Relaxed structures: HfZrTi2O8

In HfZrTi2O8, every Zr atom was replaced by V, Ge or Mo. Each began in the structure of HfZrTi2O8, and the atoms and the lattice relaxed within its symmetry.

HfVTi2O8 (P422), spin-polarized, unstable to distortion according to a learned potential, relaxed in PBE (VASP):
{"group": "P422", "cell": {"a": 4.986, "c": 4.841}, "sites": [["Hf", "1a", 0, 0, 0], ["O", "8p", 0.2035, 0.3067, 0.2399], ["Ti", "2f", 0, 0.5, 0.5], ["V", "1c", 0.5, 0.5, 0]]}

HfGeTi2O8 (P422), unstable to distortion according to a learned potential, relaxed in PBE (VASP):
{"group": "P422", "cell": {"a": 4.996, "c": 4.872}, "sites": [["Ge", "1c", 0.5, 0.5, 0], ["Hf", "1a", 0, 0, 0], ["O", "8p", 0.2038, 0.3056, 0.2414], ["Ti", "2f", 0, 0.5, 0.5]]}

HfVTi2O8 (P422), held on the lattice of HfZrTi2O8, spin-polarized, relaxed in PBE (VASP):
{"group": "P422", "cell": {"a": 5.109, "c": 4.904}, "sites": [["Hf", "1a", 0, 0, 0], ["O", "8p", 0.1983, 0.3099, 0.239], ["Ti", "2f", 0, 0.5, 0.5], ["V", "1c", 0.5, 0.5, 0]]}
